Relaxed structures: Sr2ZnPAs

In Sr2ZnPAs, a fraction x of the Zn atoms was replaced by Cd. Every composition used one cell of 10 atoms with 2 of these sites, and the atoms and the lattice relaxed.

Sr2ZnPAs (P21/m), relaxed in r2SCAN+D3(BJ):
{"group": "P2_1/m", "cell": {"a": 7.388, "b": 4.211, "c": 9.154, "beta": 106.98}, "sites": [["As", "2e", 0.3031, 0.25, 0.6949], ["P", "2e", 0.1849, 0.25, 0.1779], ["Sr", "2e", 0.1824, 0.75, 0.4022], ["Sr", "2e", 0.2245, 0.75, 0.9585], ["Zn", "2e", 0.4974, 0.75, 0.7332]]}

Sr4ZnCdP2As2 (Pm), relaxed in PBEsol:
{"group": "Pm", "cell": {"a": 7.549, "b": 4.236, "c": 9.059, "beta": 105.92}, "sites": [["As", "1a", 0.2782, 0, 0.6853], ["As", "1b", 0.6905, 0.5, 0.3066], ["Cd", "1b", 0.4984, 0.5, 0.7251], ["P", "1a", 0.1882, 0, 0.1779], ["P", "1b", 0.8309, 0.5, 0.8291], ["Sr", "1a", 0.7896, 0, 0.0496], ["Sr", "1a", 0.8254, 0, 0.5996], ["Sr", "1b", 0.1735, 0.5, 0.3984], ["Sr", "1b", 0.2257, 0.5, 0.9587], ["Zn", "1a", 0.4996, 0, 0.2696]]}

Sr4ZnCdP2As2 (Pm), relaxed in r2SCAN+D3(BJ):
{"group": "Pm", "cell": {"a": 7.599, "b": 4.255, "c": 9.122, "beta": 106.4}, "sites": [["As", "1a", 0.2764, 0, 0.6871], ["As", "1b", 0.6928, 0.5, 0.304], ["Cd", "1b", 0.4956, 0.5, 0.7268], ["P", "1a", 0.1922, 0, 0.1805], ["P", "1b", 0.8279, 0.5, 0.8273], ["Sr", "1a", 0.7912, 0, 0.0492], ["Sr", "1a", 0.8258, 0, 0.5991], ["Sr", "1b", 0.1708, 0.5, 0.399], ["Sr", "1b", 0.2248, 0.5, 0.9595], ["Zn", "1a", 0.5025, 0, 0.2678]]}

Sr2CdPAs (P21/m), relaxed in PBEsol:
{"group": "P2_1/m", "cell": {"a": 6.946, "b": 4.442, "c": 8.968, "beta": 94.6}, "sites": [["As", "2e", 0.2863, 0.25, 0.6216], ["Cd", "2e", 0.4869, 0.25, 0.3549], ["P", "2e", 0.2177, 0.25, 0.1398], ["Sr", "2e", 0.1525, 0.75, 0.3583], ["Sr", "2e", 0.2328, 0.75, 0.9173]]}

Sr2CdPAs (P21/m), relaxed in r2SCAN:
{"group": "P2_1/m", "cell": {"a": 6.974, "b": 4.496, "c": 9.12, "beta": 94.27}, "sites": [["As", "2e", 0.2863, 0.25, 0.6196], ["Cd", "2e", 0.4889, 0.25, 0.3546], ["P", "2e", 0.2226, 0.25, 0.1395], ["Sr", "2e", 0.1534, 0.75, 0.3565], ["Sr", "2e", 0.234, 0.75, 0.9181]]}
